Computed properties of MgCo4Ga3 (P4/mmm)

This crystal was derived from MgPd4Zn3 (P4/mmm) by replacing Pd by Co, then replacing Zn by Ga.

Method
Our DFT code relaxed the cell in r2SCAN, with our DFT code's soft PAW datasets, plane waves to 500 eV, Gaussian smearing of 0.1 eV. A copy was also relaxed with the hybrid HSE06 (our DFT code), PBEsol (VASP) and the machine-learned potential MACE-MPA-0.

Computing times, on virtual CPUs of a shared AMD EPYC server
Method | k-points | One run
r2SCAN (our DFT code) | 10×10×5 | 84 s on 1 CPU
r2SCAN (GPAW) | 10×10×5 | not given
PBEsol (VASP) | 10×10×5 | not given
TM (VASP) | 10×10×5 | not given
r2SCAN (our DFT code, second run) | 10×10×5 | 32 s on 1 CPU
HSE06 (our DFT code) | 8×8×4 | 51 s on 4 CPUs
MACE-MPA-0 | n/a | under 1 s on 1 CPU
One run is the wall time to compute the 8-atom cell from scratch, at fixed geometry with those k-points, plus any analysis of its bands, orbitals and charges, which differs between methods.

The cell's proportions changed by 42% as it relaxed. The properties listed below are for a state with no moment on Co. HSE06 tends to make a metal's bands too wide and its moments too large, so a GGA is often nearer to measurement. The density of states is a broadened average over interpolated bands, and can be 20% or more from the value at the Fermi level itself.

Structure
data_MgCo4Ga3
_symmetry_space_group_name_H-M 'P4/mmm'
_symmetry_Int_Tables_number 123
_cell_length_a 4.048
_cell_length_b 4.048
_cell_length_c 5.753
_cell_angle_alpha 90
_cell_angle_beta 90
_cell_angle_gamma 90
loop_
_atom_site_label
_atom_site_fract_x
_atom_site_fract_y
_atom_site_fract_z
Mg1 0 0 0
Ga1 0 0 0.5
Ga2 0.5 0.5 0
Ga3 0.5 0.5 0.5
Co1 0 0.5 0.2609

Properties
Property | r2SCAN | HSE06 | PBEsol | MACE-MPA-0
Formation energy (eV/atom) | −0.125 | −0.031 | −0.273 | −0.226
Volume per atom (Å³) | 11.79 | 11.70 | 11.73 | 12.33
Bulk modulus (GPa) | n/a | 178 | n/a | 147
Density of states at E_F (states/eV per atom) | 0.29 | 0.17 | 0.32 | n/a
Shear modulus (GPa) | n/a | 114 | n/a | 75
Debye temperature from elasticity (K) | n/a | 539 | n/a | 444
Highest phonon at Γ (cm⁻¹) | n/a | 367 | n/a | 337

It has no band gap in r2SCAN, and the states at the Fermi level are mainly Co d. It has none in HSE06 either.

Stability
At 0 K, rVV10 in our DFT code finds no imaginary vibration at the zone centre.